Relaxed structures from a DFT study of Au on Zr's site in HfZrO4 (Cmmm)

They can include metastable forms and reference structures, such as a clean host or a free molecule. Learned potentials proposed many of the starting structures, and made any amorphous part.

A periodic cell (AuHf12O48Zr11, charge -1), relaxed in r2SCAN:
72
Lattice="6.855 -6.8707 0 -6.855 -6.8707 0 0 0 -9.7154" pbc="T T T"
O 1.364 -10.313 -9.699
Hf -6.822 -6.865 -9.691
O 4.803 -6.865 -9.704
O 1.364 -3.421 -9.699
O -4.731 -6.868 -9.648
O -0.008 -12.412 -8.077
Zr 0.01 -10.301 -8.096
O 3.435 -9.014 -8.097
O -3.422 -8.924 -8.098
O 0.027 -8.19 -8.117
Au -3.42 -6.869 -8.096
Zr 3.435 -6.868 -8.096
O 0.03 -5.539 -8.11
O -3.423 -4.813 -8.093
O 3.437 -4.721 -8.093
Zr 0.01 -3.431 -8.096
O -0.006 -1.319 -8.078
Hf -3.429 -10.267 -6.472
O -1.345 -10.288 -6.493
O 1.344 -10.319 -6.462
O -2.107 -6.866 -6.549
Hf -0.013 -6.867 -6.503
O 2.069 -6.867 -6.486
O 4.729 -6.866 -6.476
Hf 6.818 -6.866 -6.453
Hf -3.429 -3.464 -6.472
O -1.346 -3.437 -6.494
O 1.345 -3.41 -6.463
O -4.978 -6.861 -6.1
Zr -0.026 -10.312 -4.854
O 3.432 -8.986 -4.869
O -0.017 -8.186 -4.881
Zr -3.443 -6.863 -4.877
Zr 3.427 -6.865 -4.852
O -0.018 -5.546 -4.881
O 3.433 -4.745 -4.868
Zr -0.027 -3.42 -4.856
O -0.129 -12.391 -4.813
O -3.376 -8.986 -4.848
O -3.373 -4.743 -4.847
O -0.126 -1.339 -4.813
O 1.356 -10.321 -3.269
O 2.101 -6.867 -3.251
O 1.356 -3.406 -3.27
Hf -3.42 -10.301 -3.238
O -1.34 -10.279 -3.206
Hf 3.435 -10.297 -3.237
Hf -6.826 -6.865 -3.229
O -4.778 -6.864 -3.239
O -2.056 -6.867 -3.235
Hf -0.006 -6.866 -3.248
O 4.773 -6.866 -3.224
O -1.339 -3.451 -3.206
O 0.138 -8.208 -1.659
O 0.147 -5.52 -1.666
O 0.034 -12.415 -1.596
Zr 0.043 -10.29 -1.621
O -3.456 -8.987 -1.626
O 3.439 -8.986 -1.605
Zr -3.387 -6.866 -1.6
Zr 3.448 -6.868 -1.621
O -3.464 -4.743 -1.631
O 3.439 -4.745 -1.609
Zr 0.042 -3.44 -1.619
O 0.034 -1.315 -1.595
O -1.862 -6.837 -0.362
Hf -3.408 -10.273 -0.004
O -1.327 -10.283 -0.012
Hf 0.053 -6.862 -0.025
O 2.144 -6.859 0.001
Hf -3.408 -3.47 -0.004
O -1.328 -3.451 -0.013

A periodic cell (AuHf12O48Zr11, charge -1, atomic moments summing to 1.9 μB), relaxed in r2SCAN:
72
Lattice="6.855 -6.8707 0 -6.855 -6.8707 0 0 0 -9.7154" pbc="T T T"
O -0.014 -12.417 -8.1
Zr 0.002 -10.307 -8.1
O -3.426 -9.019 -8.1
O 3.429 -8.987 -8.1
O 0.017 -8.198 -8.099
Au -3.426 -6.872 -8.1
Zr 3.429 -6.872 -8.1
O 0.017 -5.546 -8.099
O 3.429 -4.757 -8.1
O -3.426 -4.725 -8.1
Zr 0.001 -3.437 -8.1
O -0.013 -1.327 -8.1
Hf -3.425 -10.289 -6.483
O -1.341 -10.308 -6.477
O 1.344 -10.307 -6.479
Hf 0.004 -6.872 -6.485
O 2.093 -6.872 -6.481
O 4.767 -6.872 -6.479
Hf -3.426 -3.455 -6.483
O -1.341 -3.436 -6.477
O 1.344 -3.438 -6.479
Hf 0.001 -0.001 -6.484
O -4.83 -6.872 -6.395
O -2.02 -6.872 -6.386
O -0.021 -12.416 -4.855
Zr 0.005 -10.307 -4.861
O -3.431 -8.992 -4.855
O 3.429 -8.983 -4.858
O 0.03 -8.2 -4.856
Zr -3.43 -6.872 -4.881
Zr 3.428 -6.872 -4.862
O 0.03 -5.544 -4.856
O -3.431 -4.752 -4.855
O 3.429 -4.761 -4.858
Zr 0.004 -3.437 -4.861
O -0.021 -1.328 -4.855
O -1.344 -10.297 -3.244
O 1.347 -10.318 -3.239
Hf 3.429 -10.303 -3.242
Hf -6.845 -6.872 -3.24
O -4.78 -6.872 -3.238
O -2.071 -6.872 -3.246
Hf -0.007 -6.872 -3.243
O 2.085 -6.872 -3.24
O 4.773 -6.872 -3.244
O -1.344 -3.447 -3.244
O 1.348 -3.426 -3.239
Hf 3.429 -3.442 -3.242
O -0.027 -12.414 -1.629
Zr -0.001 -10.308 -1.622
O -3.421 -8.993 -1.629
O 3.429 -8.983 -1.626
O 0.025 -8.199 -1.629
Zr -3.421 -6.872 -1.602
Zr 3.43 -6.872 -1.622
O 0.025 -5.545 -1.629
O -3.421 -4.752 -1.629
O 3.429 -4.762 -1.626
Zr -0.001 -3.437 -1.622
O -0.027 -1.329 -1.628
O -4.833 -6.872 -0.099
O -2.021 -6.872 -0.089
Hf -3.426 -10.289 -0.002
O -1.341 -10.308 -0.004
O 1.344 -10.307 -0.007
Hf 0.001 -6.872 0
O 2.091 -6.872 -0.004
O 4.765 -6.872 -0.003
Hf -3.426 -3.455 -0.002
O -1.341 -3.435 -0.004
O 1.344 -3.437 -0.007
Hf -0.001 -0.001 0

A periodic cell (AuHf12O48Zr11, charge +1), relaxed in r2SCAN:
72
Lattice="6.855 -6.8707 0 -6.855 -6.8707 0 0 0 -9.7154" pbc="T T T"
O -2.116 -6.858 -9.657
Hf 0.016 -6.869 -9.702
O 2.084 -6.871 -9.711
O 4.774 -6.87 -9.714
Hf 6.839 -6.871 -9.703
O -4.74 -6.883 -9.642
O -0.004 -12.419 -8.097
Zr 0.001 -10.306 -8.099
O 3.43 -9.024 -8.097
O -3.419 -8.896 -8.097
O 0.007 -8.191 -8.1
Au -3.424 -6.871 -8.098
Zr 3.431 -6.87 -8.099
O 0.013 -5.548 -8.098
O -3.429 -4.845 -8.097
O 3.428 -4.717 -8.097
Zr 0.001 -3.435 -8.098
O -0.011 -1.322 -8.096
Hf -3.426 -10.294 -6.46
O -1.346 -10.309 -6.478
O 1.349 -10.302 -6.477
O -4.733 -6.876 -6.544
O -2.113 -6.866 -6.549
Hf 0.019 -6.87 -6.494
O 2.085 -6.872 -6.483
O 4.777 -6.869 -6.484
Hf 6.846 -6.87 -6.493
Hf -3.427 -3.447 -6.46
O -1.347 -3.436 -6.477
O 1.35 -3.434 -6.477
O 0.036 -12.425 -4.869
Zr 0.001 -10.305 -4.861
O -3.421 -8.972 -4.851
O 3.433 -8.989 -4.869
O -0.038 -8.184 -4.87
Zr 3.433 -6.871 -4.859
O -0.035 -5.556 -4.869
O -3.425 -4.769 -4.85
O 3.431 -4.752 -4.869
Zr 0 -3.435 -4.861
O 0.034 -1.315 -4.868
Zr -3.415 -6.87 -4.848
O -1.345 -10.327 -3.238
O 1.349 -10.283 -3.242
Hf -6.851 -6.87 -3.241
O -4.759 -6.871 -3.246
O -2.093 -6.87 -3.233
Hf 0.001 -6.871 -3.241
O 2.081 -6.871 -3.244
O 4.778 -6.869 -3.239
O 1.35 -3.455 -3.242
Hf -3.426 -3.433 -3.241
O -1.345 -3.416 -3.238
Hf 3.43 -3.437 -3.24
O 0.043 -12.427 -1.613
Zr 0.005 -10.306 -1.618
O -3.426 -8.973 -1.629
O 3.428 -8.989 -1.611
O -0.029 -8.185 -1.613
Zr -3.436 -6.87 -1.629
Zr 3.424 -6.87 -1.622
O -0.027 -5.555 -1.614
O -3.432 -4.768 -1.629
O 3.426 -4.752 -1.611
Zr 0.005 -3.435 -1.619
O 0.04 -1.314 -1.614
Hf -3.425 -10.294 -0.021
O -1.346 -10.308 -0.004
O 1.35 -10.303 -0.001
Hf -3.425 -3.447 -0.021
O -1.346 -3.436 -0.005
O 1.35 -3.433 -0.001

A periodic cell (AuHf12O48Zr11, charge -3), relaxed in r2SCAN:
72
Lattice="6.855 -6.8707 0 -6.855 -6.8707 0 0 0 -9.7154" pbc="T T T"
O 1.352 -10.316 -9.706
O 2.098 -6.859 -9.714
Hf -3.413 -3.547 -9.664
O 1.361 -3.439 -9.697
O -3.231 -9.142 -8.258
O -0.06 -12.403 -8.115
Zr -0.009 -10.298 -8.106
O 3.449 -8.988 -8.083
O 0.021 -8.198 -8.102
Zr 3.42 -6.912 -8.099
O 0.026 -5.538 -8.092
O 3.437 -4.804 -8.077
O -3.393 -4.697 -8.086
Zr -0.037 -3.439 -8.101
O -0.115 -1.326 -8.099
Au -4.151 -7.53 -7.526
O -1.337 -10.272 -6.476
O 1.334 -10.308 -6.48
Hf -3.421 -10.241 -6.518
Hf -0.004 -6.87 -6.478
O 2.108 -6.888 -6.474
O 4.763 -6.852 -6.465
Hf 6.814 -6.832 -6.478
Hf -3.434 -3.545 -6.5
O -1.328 -3.443 -6.457
O 1.355 -3.424 -6.512
O -1.903 -6.814 -6.171
O -4.973 -6.299 -6.153
Zr 0.007 -10.303 -4.859
O 3.425 -8.977 -4.857
Zr 3.42 -6.879 -4.853
Zr -3.399 -6.845 -4.87
O 3.441 -4.745 -4.894
Zr 0.019 -3.443 -4.863
O 0.033 -1.322 -4.894
O -0.19 -12.389 -4.801
O -3.42 -8.993 -4.829
O 0.092 -8.211 -4.828
O 0.131 -5.519 -4.827
O -3.319 -4.717 -4.79
O 1.369 -10.352 -3.259
Hf -3.404 -10.309 -3.263
O -1.326 -10.251 -3.227
Hf -6.821 -6.872 -3.248
O -4.794 -6.876 -3.219
O -2.06 -6.873 -3.217
Hf -0.026 -6.87 -3.24
O 2.09 -6.879 -3.242
O 4.769 -6.931 -3.24
Hf -3.397 -3.416 -3.231
O -1.308 -3.419 -3.237
O 1.368 -3.4 -3.247
O -0.052 -12.408 -1.654
O 3.437 -4.811 -1.694
Zr 0.045 -10.302 -1.63
O -3.429 -9.047 -1.621
O 3.427 -8.999 -1.597
O 0.099 -8.208 -1.635
Zr 3.42 -6.935 -1.627
O 0.088 -5.525 -1.644
O -3.428 -4.756 -1.633
Zr 0.041 -3.429 -1.625
O -0.069 -1.337 -1.633
Zr -3.432 -6.903 -1.489
O -4.904 -6.89 -0.152
O -1.959 -6.866 -0.195
Hf -0.004 -13.73 -0.018
O -1.31 -10.373 -0.045
Hf -0.039 -6.859 -0.004
O 4.746 -6.852 -0.016
Hf 3.455 -3.554 -0.05
O -1.323 -3.455 -0.028

A periodic cell (AuHf12O48Zr11, charge -2, atomic moments summing to 1 μB), relaxed in r2SCAN:
72
Lattice="6.855 -6.8707 0 -6.855 -6.8707 0 0 0 -9.7154" pbc="T T T"
Hf -3.41 -10.275 -9.706
O 1.357 -10.307 -9.705
Hf -6.829 -6.865 -9.71
O 4.786 -6.865 -9.714
Hf -3.41 -3.459 -9.706
O 1.357 -3.422 -9.705
O -0.014 -12.409 -8.087
Zr 0.01 -10.3 -8.096
O -3.419 -9.022 -8.096
O 3.437 -8.977 -8.096
O 0.031 -8.192 -8.106
Au -3.421 -6.867 -8.096
Zr 3.436 -6.867 -8.096
O 0.034 -5.538 -8.104
O 3.436 -4.755 -8.095
O -3.42 -4.711 -8.095
Zr 0.01 -3.43 -8.096
O -0.014 -1.321 -8.086
Hf -3.426 -10.274 -6.485
O -1.339 -10.293 -6.487
O 1.344 -10.313 -6.465
Hf -0.009 -6.865 -6.482
O 2.087 -6.866 -6.477
O 4.738 -6.865 -6.473
Hf 6.825 -6.865 -6.465
Hf -3.426 -3.458 -6.485
O -1.339 -3.437 -6.487
O 1.344 -3.417 -6.465
O -2.021 -6.866 -6.412
O -4.976 -6.862 -6.11
Zr -0.016 -10.307 -4.855
O -3.391 -8.995 -4.851
O 3.437 -8.978 -4.855
O 0.031 -8.194 -4.858
Zr -3.421 -6.865 -4.892
Zr 3.427 -6.865 -4.851
O 0.031 -5.536 -4.858
O 3.436 -4.753 -4.854
O -3.389 -4.735 -4.851
Zr -0.017 -3.423 -4.855
O -0.125 -12.388 -4.821
O -0.124 -1.341 -4.822
O 1.355 -10.335 -3.26
O 1.356 -3.393 -3.26
Hf -3.418 -10.303 -3.237
O -1.338 -10.265 -3.215
Hf -6.826 -6.865 -3.24
O -4.785 -6.865 -3.235
O -2.052 -6.866 -3.24
Hf -0.01 -6.865 -3.236
O 2.098 -6.867 -3.247
O 4.774 -6.865 -3.229
O -1.337 -3.465 -3.214
Hf -3.419 -3.427 -3.238
O 0.138 -8.212 -1.652
O 0.144 -5.518 -1.655
O -0.014 -12.407 -1.618
Zr 0.034 -10.294 -1.62
O -3.445 -8.995 -1.623
O 3.437 -8.978 -1.621
Zr -3.414 -6.866 -1.584
Zr 3.447 -6.866 -1.625
O 3.436 -4.753 -1.622
O -3.449 -4.735 -1.626
Zr 0.034 -3.437 -1.621
O -0.014 -1.324 -1.618
O -1.861 -6.853 -0.363
O -4.816 -6.866 -0.066
O -1.326 -10.289 -0.01
Hf 0.047 -6.864 -0.011
O 2.134 -6.864 -0.003
O -1.325 -3.443 -0.011

A periodic cell (AuHf12O48Zr11, atomic moments summing to 0.9 μB), relaxed in r2SCAN:
72
Lattice="6.855 -6.8707 0 -6.855 -6.8707 0 0 0 -9.7154" pbc="T T T"
O 1.358 -10.303 -9.714
Hf -6.845 -6.864 -9.697
O 1.358 -3.427 -9.714
O -4.731 -6.863 -9.65
O -0.007 -12.412 -8.092
Zr 0.006 -10.3 -8.103
O 3.434 -9.011 -8.101
O -3.421 -8.919 -8.102
O 0.02 -8.188 -8.112
Au -3.417 -6.868 -8.103
Zr 3.436 -6.867 -8.1
O 0.02 -5.542 -8.111
O -3.421 -4.813 -8.101
O 3.434 -4.72 -8.101
Zr 0.007 -3.431 -8.102
O -0.005 -1.318 -8.092
O -2.107 -6.866 -6.551
Hf -3.426 -10.279 -6.474
O -1.343 -10.298 -6.489
O 1.348 -10.309 -6.474
Hf 0.006 -6.865 -6.502
O 2.077 -6.865 -6.488
O 4.758 -6.865 -6.485
Hf 6.842 -6.865 -6.477
Hf -3.426 -3.454 -6.471
O -1.343 -3.431 -6.49
O 1.348 -3.423 -6.473
O -4.843 -6.861 -6.348
Zr -0.01 -10.305 -4.863
O -3.396 -8.978 -4.853
O 3.434 -8.982 -4.875
O -0.027 -8.183 -4.88
Zr -3.423 -6.867 -4.87
Zr 3.434 -6.866 -4.863
O -0.028 -5.547 -4.88
O -3.394 -4.754 -4.852
O 3.435 -4.747 -4.874
Zr -0.011 -3.426 -4.863
O -0.035 -12.41 -4.846
O -0.034 -1.321 -4.846
O 1.354 -10.298 -3.259
O -4.768 -6.865 -3.261
Hf -0.001 -6.865 -3.251
O 2.092 -6.865 -3.251
O 1.354 -3.432 -3.259
Hf -3.421 -10.305 -3.243
O -1.34 -10.303 -3.227
Hf 3.434 -10.297 -3.245
Hf -6.84 -6.865 -3.233
O -2.073 -6.866 -3.227
O 4.777 -6.865 -3.236
O -1.34 -3.425 -3.227
O 0.041 -12.418 -1.607
Zr 0.024 -10.296 -1.622
O -3.447 -8.978 -1.635
O 3.434 -8.983 -1.614
O 0.049 -8.192 -1.641
Zr -3.416 -6.866 -1.62
Zr 3.435 -6.866 -1.625
O 0.049 -5.538 -1.642
O -3.446 -4.752 -1.636
O 3.434 -4.747 -1.614
Zr 0.024 -3.435 -1.623
O 0.041 -1.312 -1.606
O -1.999 -6.864 -0.141
Hf -3.415 -10.279 -0.013
O -1.335 -10.294 -0.015
Hf 0.027 -6.865 -0.011
O 2.112 -6.864 -0.001
O 4.79 -6.866 0.001
Hf -3.415 -3.453 -0.014
O -1.335 -3.436 -0.014

A periodic cell (AuHf24O96Zr23, charge -1), relaxed in r2SCAN:
144
Lattice="-13.71 0 0 -6.855 -6.8707 9.7154 -6.855 6.8707 9.7154" pbc="T T T"
Hf -13.678 0.001 0.033
O -2.047 0 0.006
O -11.583 -0.001 0.057
Au -10.281 -0.001 1.619
Zr -3.426 0.001 1.619
O -8.979 0 3.182
Hf -6.884 0.001 3.205
O -4.805 0 3.233
O -15.852 0.001 3.256
Hf -13.761 0.001 3.27
O -11.847 0.004 3.627
O -6.895 -1.317 4.843
Zr -10.319 0.001 4.83
O -6.896 1.318 4.843
Zr -13.73 -3.428 4.863
Zr -6.864 -3.433 4.855
O -10.238 -2.117 4.87
O -3.436 -2.113 4.859
O -13.853 -1.345 4.904
Zr -3.458 0.001 4.865
O -13.855 1.346 4.905
O -10.237 2.118 4.871
O -3.436 2.114 4.86
Zr -13.73 3.429 4.863
Zr -6.864 3.434 4.854
O -15.061 -3.473 6.498
Hf -17.139 -3.433 6.479
O -12.355 -3.397 6.456
Hf -10.278 -3.436 6.475
O -8.194 -3.447 6.487
O -5.513 -3.422 6.468
O -15.828 0 6.499
Hf -13.726 0 6.479
O -11.654 0.001 6.507
O -8.946 0 6.51
Hf -6.888 0 6.472
O -4.803 0 6.485
Hf -17.139 3.435 6.479
O -12.356 3.399 6.457
Hf -10.278 3.438 6.475
O -8.194 3.449 6.486
O -5.513 3.424 6.468
O -15.061 3.474 6.497
O -13.561 -5.525 8.048
O -6.812 -5.553 8.111
O -17.181 -4.753 8.082
O -10.27 -4.757 8.094
Zr -13.687 -3.442 8.091
Zr -6.842 -3.437 8.1
O -17.144 -2.119 8.109
O -10.281 -2.117 8.1
O -13.727 -1.322 8.106
O -6.855 -1.325 8.098
Zr -17.156 0 8.098
Zr -10.296 0.001 8.087
O -13.727 1.323 8.106
O -6.855 1.326 8.098
O -17.144 2.119 8.108
O -10.281 2.119 8.1
Zr -13.688 3.443 8.091
Zr -6.843 3.438 8.1
O -17.176 4.754 8.085
O -10.27 4.758 8.095
O -13.568 5.527 8.051
O -6.811 5.554 8.111
Hf -17.131 -3.472 9.708
O -15.05 -3.46 9.7
O -19.216 -3.437 9.725
O -12.354 -3.424 9.722
Hf -10.274 -3.436 9.716
O -8.193 -3.438 9.718
O -18.491 0.001 9.732
O -15.802 0.001 9.719
Hf -13.715 0.001 9.714
O -11.636 0.001 9.725
O -8.939 0.001 9.719
Hf -6.862 0.001 9.715
O -19.216 3.438 9.724
O -12.354 3.426 9.722
Hf -10.274 3.438 9.716
O -8.193 3.44 9.718
Hf -17.131 3.468 9.709
O -15.05 3.459 9.7
O -13.697 -5.548 11.315
O -17.136 -4.813 11.335
O -10.281 -4.757 11.335
Zr -20.557 -3.439 11.343
Zr -13.714 -3.438 11.327
O -17.136 -2.145 11.334
O -10.281 -2.112 11.335
O -20.558 -1.325 11.333
O -13.714 -1.324 11.336
Zr -17.136 -0.001 11.334
Zr -10.281 0.001 11.335
O -20.558 1.326 11.333
O -13.714 1.326 11.336
O -17.136 2.145 11.335
O -10.281 2.114 11.335
Zr -20.557 3.44 11.343
Zr -13.714 3.44 11.327
O -17.136 4.812 11.335
O -10.282 4.759 11.335
O -13.7 5.55 11.312
O -20.574 -5.549 11.356
O -20.573 5.55 11.357
O -21.917 -3.424 12.947
O -15.056 -3.436 12.945
O -22.636 0.001 12.944
O -15.781 0 12.938
O -21.917 3.425 12.947
O -15.055 3.438 12.945
O -19.222 -3.459 12.97
Hf -17.141 -3.47 12.961
O -12.369 -3.438 12.951
Hf -10.287 -3.436 12.953
Hf -20.558 0 12.954
O -18.47 0 12.951
Hf -13.7 0.001 12.954
O -11.623 0.001 12.951
O -12.369 3.44 12.951
Hf -10.287 3.438 12.953
O -19.222 3.46 12.97
Hf -17.141 3.47 12.961
O -17.128 -2.118 14.561
O -10.281 -2.117 14.569
O -20.545 -1.322 14.563
O -13.707 -1.325 14.571
Zr -23.975 0.001 14.583
Zr -17.116 0 14.571
O -20.545 1.323 14.563
O -13.707 1.326 14.571
O -17.128 2.119 14.561
O -10.28 2.119 14.569
O -22.618 0 16.163
Hf -20.545 0.001 16.19
O -18.444 -0.001 16.171
O -15.759 0.001 16.183
Hf -13.674 0.001 16.198
O -11.616 0.001 16.159
Zr -23.952 0 17.839
Zr -17.103 0.001 17.805
O -22.426 0.015 19.046
Hf -20.511 0.001 19.399
O -18.42 0.002 19.413

A periodic cell (AuHf24O96Zr23, charge +1), relaxed in r2SCAN:
144
Lattice="-13.71 0 0 -6.855 -6.8707 9.7154 -6.855 6.8707 9.7154" pbc="T T T"
Hf -6.837 0 0.017
O -4.776 0 0.001
O -2.08 0 0
Hf -0.019 0 0.017
O -11.594 -0.003 0.072
O -8.971 0.001 0.071
Au -10.283 0 1.62
Zr -3.427 0 1.619
O -15.79 0 3.239
Hf -13.728 0 3.222
O -11.594 -0.001 3.169
O -8.971 0.003 3.168
Hf -6.836 0 3.222
O -4.775 0 3.239
O -13.681 -1.316 4.846
O -6.885 -1.316 4.846
O -13.681 1.316 4.846
O -6.885 1.316 4.846
O -10.282 -2.105 4.866
O -3.428 -2.11 4.855
Zr -17.136 0 4.864
Zr -10.281 0 4.873
O -10.283 2.105 4.866
O -3.428 2.11 4.856
Hf -17.138 -3.435 6.464
O -15.057 -3.427 6.475
O -12.363 -3.444 6.48
Hf -10.283 -3.436 6.49
O -8.202 -3.444 6.48
O -5.508 -3.427 6.475
O -15.79 0 6.475
Hf -13.707 0 6.474
O -11.622 0 6.466
O -8.943 0 6.467
Hf -6.857 0 6.474
O -4.775 0 6.475
Hf -17.138 3.435 6.464
O -15.057 3.426 6.475
O -12.364 3.445 6.48
Hf -10.283 3.436 6.49
O -8.202 3.445 6.48
O -5.509 3.426 6.475
O -13.74 -5.554 8.109
O -6.825 -5.555 8.109
O -17.139 -4.766 8.089
O -10.283 -4.761 8.099
Zr -13.711 -3.433 8.097
Zr -6.854 -3.434 8.098
O -17.138 -2.119 8.102
O -10.283 -2.111 8.097
O -13.708 -1.321 8.093
O -6.857 -1.322 8.092
Zr -17.138 0 8.098
Zr -10.283 0 8.108
O -13.708 1.321 8.093
O -6.857 1.322 8.093
O -17.138 2.119 8.102
O -10.283 2.111 8.096
Zr -13.711 3.434 8.098
Zr -6.854 3.433 8.098
O -17.138 4.766 8.089
O -10.283 4.761 8.099
O -13.74 5.554 8.109
O -6.825 5.555 8.109
O -19.218 -3.435 9.716
Hf -17.138 -3.445 9.693
O -15.058 -3.436 9.716
O -12.364 -3.436 9.714
Hf -10.283 -3.433 9.719
O -8.201 -3.436 9.714
O -18.479 0 9.718
O -15.796 0 9.718
Hf -13.708 0 9.714
O -11.629 0 9.715
O -8.936 0 9.715
Hf -6.858 0 9.714
O -19.218 3.436 9.716
Hf -17.138 3.445 9.693
O -15.058 3.435 9.716
O -12.365 3.436 9.714
Hf -10.283 3.433 9.719
O -8.201 3.436 9.714
O -20.576 -5.547 11.335
O -13.698 -5.547 11.335
O -17.139 -4.841 11.335
O -10.283 -4.761 11.335
Zr -20.565 -3.43 11.335
Zr -13.71 -3.43 11.335
O -17.138 -2.154 11.335
O -10.283 -2.113 11.335
O -20.565 -1.321 11.335
O -13.71 -1.321 11.335
Zr -17.138 0 11.335
Zr -10.283 0 11.335
O -20.565 1.321 11.335
O -13.71 1.321 11.335
O -10.283 2.113 11.335
O -17.138 2.154 11.335
Zr -20.566 3.43 11.335
Zr -13.711 3.43 11.335
O -17.137 4.841 11.336
O -10.283 4.761 11.335
O -20.578 5.546 11.335
O -13.7 5.547 11.335
O -21.911 -3.436 12.956
O -19.218 -3.435 12.954
Hf -17.138 -3.445 12.977
O -15.058 -3.436 12.954
O -12.365 -3.436 12.956
Hf -10.283 -3.433 12.951
O -22.646 0 12.955
Hf -20.567 0 12.955
O -18.479 0 12.951
O -15.796 0 12.951
Hf -13.708 0 12.955
O -11.629 0 12.955
O -21.911 3.436 12.956
O -19.218 3.436 12.954
Hf -17.138 3.445 12.977
O -15.058 3.435 12.954
O -12.365 3.436 12.956
Hf -10.283 3.433 12.951
Zr -20.564 -3.433 14.573
Zr -13.712 -3.433 14.573
O -17.137 -2.119 14.568
O -10.283 -2.111 14.573
O -20.567 -1.321 14.577
O -13.708 -1.321 14.577
Zr -17.138 0 14.571
Zr -10.283 0 14.562
O -20.567 1.321 14.577
O -13.708 1.322 14.577
O -17.138 2.119 14.568
O -10.283 2.111 14.573
Zr -20.564 3.433 14.573
Zr -13.712 3.434 14.573
O -22.653 0 16.204
Hf -20.568 0 16.196
O -18.485 0 16.194
O -15.791 0 16.195
Hf -13.708 0 16.195
O -11.623 0 16.203
Zr -23.994 0 17.797
Zr -17.139 0 17.805

A periodic cell (AuHf24O96Zr23, charge -3), relaxed in r2SCAN:
144
Lattice="-13.71 0 0 -6.855 -6.8707 9.7154 -6.855 6.8707 9.7154" pbc="T T T"
Hf -6.903 0.004 0.011
Zr -3.448 0.002 1.611
Au -11.007 -0.664 2.169
Hf -13.771 0.04 3.24
Hf -6.857 0.006 3.239
O -4.747 -0.008 3.249
O -15.826 0.029 3.258
O -8.761 0.081 3.542
O -11.845 0.559 3.551
O -13.695 -1.321 4.837
Zr -10.269 0.025 4.789
Zr -13.701 -3.432 4.86
Zr -6.837 -3.427 4.864
O -10.293 -2.113 4.901
O -3.438 -2.124 4.863
O -6.769 -1.34 4.891
Zr -3.45 -0.004 4.875
O -13.909 1.349 4.925
O -6.735 1.346 4.903
O -3.432 2.111 4.858
O -10.199 2.154 4.926
Zr -13.736 3.43 4.863
Zr -6.858 3.426 4.864
Hf -17.137 -3.454 6.512
O -5.509 -3.458 6.495
O -15.05 -3.435 6.472
O -12.364 -3.424 6.474
Hf -10.279 -3.443 6.459
O -8.2 -3.42 6.47
O -15.8 -0.069 6.492
Hf -13.705 0 6.477
O -11.651 0.014 6.514
O -8.93 0.013 6.51
Hf -6.869 0.003 6.474
O -4.776 -0.025 6.502
Hf -17.134 3.444 6.477
O -12.36 3.409 6.454
O -8.188 3.443 6.492
O -15.056 3.481 6.503
Hf -10.272 3.472 6.463
O -5.505 3.467 6.488
O -17.137 2.051 8.024
O -13.651 -5.533 8.078
O -6.933 -5.533 8.079
O -17.143 -4.775 8.087
O -10.29 -4.749 8.103
Zr -13.706 -3.443 8.101
Zr -6.865 -3.438 8.102
O -17.143 -2.14 8.104
O -10.288 -2.11 8.095
O -13.721 -1.327 8.11
O -6.856 -1.323 8.107
Zr -17.137 -0.071 8.098
Zr -10.295 0.014 8.075
O -13.706 1.318 8.093
O -6.847 1.329 8.105
O -10.291 2.128 8.107
Zr -13.678 3.44 8.09
Zr -6.842 3.447 8.098
O -17.145 4.694 8.111
O -10.295 4.769 8.118
O -13.638 5.533 8.086
O -6.936 5.537 8.082
O -11.622 -6.867 9.719
O -8.981 -6.863 9.704
Hf -6.875 -6.863 9.708
O -19.234 -3.446 9.712
O -15.049 -3.444 9.707
O -12.367 -3.419 9.724
Hf -10.289 -3.422 9.709
O -8.21 -3.412 9.723
O -18.493 0.002 9.723
O -15.792 0.004 9.723
Hf -13.713 0.005 9.718
O -11.635 0.006 9.731
O -8.941 0.003 9.725
Hf -6.864 0.006 9.715
Hf -17.123 3.304 9.68
O -15.029 3.339 9.675
O -19.219 3.426 9.735
O -12.362 3.435 9.74
Hf -10.287 3.437 9.718
O -8.206 3.423 9.713
Hf -17.14 -3.548 9.776
O -16.924 4.587 11.187
O -20.643 -5.532 11.318
O -13.672 -5.539 11.341
O -10.291 -4.75 11.331
Zr -20.555 -3.435 11.338
Zr -13.736 -3.445 11.341
O -17.143 -2.116 11.345
O -10.288 -2.109 11.338
O -20.569 -1.32 11.336
O -13.717 -1.324 11.334
Zr -17.145 -0.041 11.349
O -20.584 1.326 11.341
O -13.716 1.324 11.345
O -10.277 2.114 11.341
Zr -20.591 3.441 11.335
Zr -13.749 3.444 11.334
O -10.275 4.754 11.348
O -20.689 5.546 11.345
O -13.704 5.54 11.342
O -17.135 -4.698 11.351
Zr -10.284 0.003 11.354
O -17.146 2.059 11.366
Hf -17.151 -3.537 12.928
O -21.923 -3.421 12.943
O -12.367 -3.419 12.95
O -19.223 3.437 12.936
O -12.368 3.418 12.939
Hf -17.136 3.504 12.928
O -19.244 -3.419 12.977
O -15.048 -3.431 12.969
Hf -10.292 -3.44 12.953
O -22.651 0 12.965
Hf -20.576 -0.002 12.964
O -18.5 -0.009 12.958
O -15.788 -0.01 12.957
Hf -13.71 -0.003 12.96
O -11.635 -0.001 12.96
O -21.918 3.421 12.969
O -15.051 3.445 12.981
Hf -10.292 3.432 12.971
O -17.144 -2.094 14.582
O -10.284 -2.119 14.564
O -20.579 -1.322 14.576
O -13.719 -1.324 14.573
Zr -24.003 -0.001 14.637
Zr -17.141 -0.003 14.576
O -20.56 1.329 14.573
O -13.716 1.324 14.573
O -17.137 2.126 14.551
O -10.291 2.109 14.579
O -22.643 -0.016 16.187
Hf -20.591 -0.003 16.206
O -18.494 0.01 16.176
O -15.806 0.009 16.187
Hf -13.707 -0.002 16.197
O -11.653 -0.018 16.184
Zr -17.165 0.009 17.816
Zr -23.999 -0.044 17.972
O -25.483 -0.026 19.277
O -22.539 0.007 19.26
